AlGaS2Te (Imm2)

This crystal was modelled from SbGaS2Te (Imm2; itself made from Ga2S2Te by substitution) by replacing Sb by Al.

VASP relaxed the cell in r2SCAN, with PBE PAW potentials (Al, S, Ga_d, Te), a 450 eV cutoff, Gaussian smearing of 0.02 eV. A copy was also relaxed with PBEsol (GPAW).

Computing times, on virtual CPUs of a shared server
Method | k-points | One run
r2SCAN (VASP) | 4×4×4 | not given
r2SCAN (GPAW) | 4×4×4 | 4.5 min on 2 CPUs
PBEsol (GPAW) | 4×4×4 | 92 s on 2 CPUs
One run is the wall time to compute the 10-atom cell from scratch, at fixed geometry with those k-points, plus any analysis of its bands, orbitals and charges, which differs between methods.

The cell's proportions changed by 40% as it relaxed. Spin-orbit coupling is left out of the properties listed below, though the crystal holds Te. The formation energy's elemental references include the S8 molecule.

The crystal is orthorhombic (Imm2). Its primitive cell in extended XYZ format, in Å:
10
Lattice="-3.5532 3.5649 5.0972 3.5532 -3.5649 5.0972 3.5532 3.5649 -5.0972" pbc="T T T"
S 1.844 0 3.909
S 0 5.43 1.361
S 0 1.7 1.361
S 1.709 3.565 -1.188
Ga 3.553 1.59 4.165
Ga 3.553 -1.59 4.165
Al 1.533 0 1.661
Al 5.573 0 1.661
Te 3.553 0 0.074
Te 0 0 7.635

Al has 3 S at 2.27 to 2.31 and 1 Te at 2.57 Å; Ga has 3 S at 2.31 to 2.35 and 1 Te at 2.56 Å.

Property | r2SCAN | PBEsol
Band gap (eV) | 2.35 | 1.89
Formation energy (eV/atom) | −0.873 | −0.713
Volume per atom (Å³) | 25.83 | 25.18
Harmonic-mean electron mass (m_e) | 0.397 | n/a
Harmonic-mean hole mass (m_e) | 1.68 | n/a

In r2SCAN the gap is indirect; the valence edge is mainly Te p. The machine-learned potential SevenNet-l3i5 has no result, as it relaxes the parent to another structure.